Relaxed structures: CaAg4ZnGa2

Films of CaAg4ZnGa2 with (10-10) faces were cut to different thicknesses. Each has the bulk's composition, and bare surfaces. Indices refer to the conventional cell of the ordered crystal (R-3m). The in-plane lattice was held at the bulk's, and all atoms relaxed.

The (10-10) surface of CaAg4ZnGa2 (R-3m), 3.9 Å film, relaxed in PBEsol:
24
Lattice="4.4592 0 0 0 25.5319 0 0 0 15.5683" pbc="T T F"
Ag 2.23 18.048 6.021
Zn 2.23 20.669 6.115
Ca 2.23 8.545 6.335
Ag 2.23 0.024 6.426
Ga 2.23 2.619 6.475
Ag 2.23 5.288 6.598
Ga 2.23 14.621 7.283
Ag 2.23 22.892 7.388
Ga 0 24.264 7.384
Ag 0 21.068 7.621
Ag 0 1.541 7.693
Zn 0 4.255 7.784
Ca 0 17.021 7.784
Ag 0 6.97 7.875
Ag 0 12.974 7.948
Ga 0 9.778 8.185
Ag 2.23 11.151 8.181
Ga 2.23 19.421 8.285
Ag 2.23 3.223 8.97
Ga 2.23 5.892 9.093
Ag 2.23 8.486 9.142
Ca 2.23 25.498 9.234
Zn 2.23 13.373 9.453
Ag 2.23 15.994 9.548

The (10-10) surface of CaAg4ZnGa2 (R-3m), 5.1 Å film, relaxed in PBEsol:
32
Lattice="4.4592 0 0 0 25.5319 0 0 0 16.8524" pbc="T T F"
Ag 2.23 25.187 6.388
Ga 2.23 2.441 6.56
Ag 2.23 5.106 6.627
Ca 2.23 8.615 6.922
Ag 0 21.3 6.928
Zn 0 3.812 7.038
Ag 0 1.161 7.072
Ag 2.23 12.063 7.098
Ga 0 24.078 7.192
Ga 2.23 14.824 7.253
Ag 0 6.519 7.421
Ag 2.23 19.801 7.455
Zn 2.23 22.66 7.52
Ca 0 17.099 7.55
Ag 0 13.599 7.654
Ga 0 10.727 7.789
Ga 2.23 6.294 9.063
Ag 2.23 3.423 9.198
Zn 0 19.893 9.333
Ca 2.23 25.454 9.302
Ag 2.23 10.503 9.431
Ag 0 22.752 9.397
Ga 0 2.197 9.599
Ga 2.23 18.475 9.661
Ag 0 4.959 9.754
Zn 2.23 13.209 9.815
Ag 2.23 15.86 9.781
Ca 0 8.407 9.93
Ag 2.23 21.253 9.925
Ag 0 11.915 10.225
Ga 0 14.581 10.293
Ag 0 17.366 10.465

The (10-10) surface of CaAg4ZnGa2 (R-3m), 6.4 Å film, relaxed in PBEsol:
40
Lattice="4.4592 0 0 0 25.5319 0 0 0 18.1365" pbc="T T F"
Zn 2.23 22.232 5.991
Ag 2.23 24.844 6.231
Ag 2.23 19.723 6.578
Ca 2.23 8.207 6.735
Ga 2.23 14.409 6.664
Ag 2.23 11.634 6.808
Ag 0 0.89 6.924
Ga 2.23 2.291 6.863
Ca 0 16.923 7.21
Ga 0 23.644 7.23
Ag 2.23 4.951 7.588
Ag 0 20.967 7.633
Ga 0 10.522 7.812
Ag 0 13.542 7.771
Zn 0 3.436 7.915
Ag 0 6.415 8.251
Ag 2.23 22.505 8.583
Ga 2.23 18.436 8.712
Ag 2.23 15.625 8.983
Ca 2.23 0 9.068
Zn 2.23 12.766 9.068
Ag 2.23 9.906 9.154
Ga 2.23 7.096 9.424
Ag 2.23 3.026 9.554
Ag 0 19.117 9.885
Zn 0 22.095 10.221
Ga 0 15.01 10.325
Ag 0 11.99 10.365
Ag 0 4.565 10.504
Ag 2.23 20.581 10.548
Ga 0 1.888 10.907
Ca 0 8.609 10.926
Ag 0 24.642 11.212
Ag 2.23 13.898 11.328
Ga 2.23 23.241 11.273
Ca 2.23 17.325 11.401
Ga 2.23 11.123 11.472
Ag 2.23 5.808 11.558
Ag 2.23 0.688 11.905
Zn 2.23 3.3 12.146
